Relaxed structures: NiSe

Films of NiSe with (10-10) faces were cut to different thicknesses. Each has the bulk's composition, and bare surfaces. The in-plane lattice was held at the bulk's, and all atoms relaxed.

The (10-10) surface of NiSe (P63/mmc), 6.3 Å film, relaxed in LDA (GPAW):
8
Lattice="3.6211 0 0 0 5.0406 0 0 0 18.2259" pbc="T T F"
Se 0 1.26 6.608
Ni 1.811 0.041 7.667
Ni 1.811 2.479 7.667
Se 0 3.78 8.459
Se 1.811 1.26 9.767
Ni 0 2.561 10.559
Ni 0 5 10.559
Se 1.811 3.78 11.618

The (10-10) surface of NiSe (P63/mmc), 9.4 Å film, relaxed in LDA (GPAW):
12
Lattice="3.6211 0 0 0 5.0406 0 0 0 21.3614" pbc="T T F"
Se 0 1.26 6.583
Ni 1.811 0.03 7.623
Ni 1.811 2.49 7.623
Se 0 3.78 8.505
Se 1.811 1.26 9.699
Ni 0 0 10.681
Ni 0 2.52 10.681
Se 1.811 3.78 11.662
Se 0 1.26 12.857
Ni 1.811 2.55 13.738
Ni 1.811 5.011 13.738
Se 0 3.78 14.778

The (10-10) surface of NiSe (P63/mmc), 12.5 Å film, relaxed in LDA (GPAW):
16
Lattice="3.6211 0 0 0 5.0406 0 0 0 24.4969" pbc="T T F"
Se 0 1.26 6.579
Ni 1.811 0.026 7.618
Ni 1.811 2.494 7.618
Se 0 3.78 8.504
Se 1.811 1.26 9.69
Ni 0 0 10.656
Ni 0 2.521 10.656
Se 1.811 3.78 11.695
Se 0 1.26 12.802
Ni 1.811 0 13.841
Ni 1.811 2.52 13.841
Se 0 3.78 14.807
Se 1.811 1.26 15.993
Ni 0 2.547 16.879
Ni 0 5.014 16.879
Se 1.811 3.78 17.918
